Ti4RuFe3 (I4/mmm)

Ti4RuFe3 was built from Ti4RuFe3 (P4/mmm) by rearranging the Fe and Ru atoms into a pattern of space group I4/mmm.

Structure relaxed by r2SCAN in the program VASP. Relaxed separately: PBEsol (VASP) and the machine-learned potential PET-OMat-S.

Computing times, on virtual CPUs of a shared AMD EPYC server
Method | k-points | One run
r2SCAN (VASP) | 7×7×7 | 4 min on 16 CPUs
PBEsol (VASP) | 7×7×7 | 2.3 min on 16 CPUs
MS-PBEl (VASP) | 7×7×7 | 8.1 min on 8 CPUs
PET-OMat-S | n/a | under 1 s on 1 CPU
One run is the wall time to compute the 16-atom cell from scratch, at fixed geometry with those k-points, plus any analysis of its bands, orbitals and charges, which differs between methods.

The properties listed below are for a state with no moment on Fe. The density of states is a broadened average over interpolated bands, and can be 20% or more from the value at the Fermi level itself.

The crystal is tetragonal, I4/mmm (No. 139), with a = 4.209 Å, c = 23.827 Å. Its sites are Ti 8g (0, 1/2, 0.1885), 8g (0, 1/2, 0.0615); Fe 4e (0, 0, 0.2505), 4e (0, 0, 0.3751), 2b (0, 0, 1/2), 2a (0, 0, 0); Ru 4e (0, 0, 0.1251).

At 0 K, PET-OMat-S finds no imaginary vibration in a supercell of 64 atoms.

Formation energy (eV/atom): r2SCAN gives −0.379, PBEsol gives −0.534, PET-OMat-S gives −0.489
Volume per atom (Å³): r2SCAN gives 13.19, PBEsol gives 12.84, PET-OMat-S gives 13.38
Bulk modulus (GPa): PET-OMat-S gives 183
Density of states within 0.4 eV of E_F (states/eV per atom): r2SCAN gives 0.30, PBEsol gives 0.47

It has no band gap in r2SCAN, and the states at the Fermi level are mainly Ti d and Fe d.